Relaxed structures: HfZrTi2Si4

In HfZrTi2Si4, a fraction x of the Hf atoms was replaced by Ta. Every composition used one cell of 16 atoms with 2 of these sites, and the atoms and the lattice relaxed.

HfZrTi2Si4 (Pm), relaxed in PBEsol (VASP):
{"group": "Pm", "cell": {"a": 5.121, "b": 3.692, "c": 6.671, "beta": 90.12}, "sites": [["Hf", "1b", 0.3734, 0.5, 0.6745], ["Si", "1a", 0.1429, 0, 0.4418], ["Si", "1a", 0.3579, 0, 0.971], ["Si", "1b", 0.6419, 0.5, 0.0589], ["Si", "1b", 0.8577, 0.5, 0.5282], ["Ti", "1a", 0.6261, 0, 0.3252], ["Ti", "1b", 0.1273, 0.5, 0.1756], ["Zr", "1a", 0.8727, 0, 0.8248]]}

TaZrTi2Si4 (Pm), relaxed in PBEsol (VASP):
{"group": "Pm", "cell": {"a": 5.06, "b": 3.687, "c": 6.549, "beta": 90.76}, "sites": [["Si", "1a", 0.1437, 0, 0.4461], ["Si", "1a", 0.3589, 0, 0.9656], ["Si", "1b", 0.641, 0.5, 0.0579], ["Si", "1b", 0.8566, 0.5, 0.53], ["Ta", "1b", 0.3737, 0.5, 0.6745], ["Ti", "1a", 0.6256, 0, 0.3272], ["Ti", "1b", 0.1297, 0.5, 0.1755], ["Zr", "1a", 0.8708, 0, 0.8231]]}
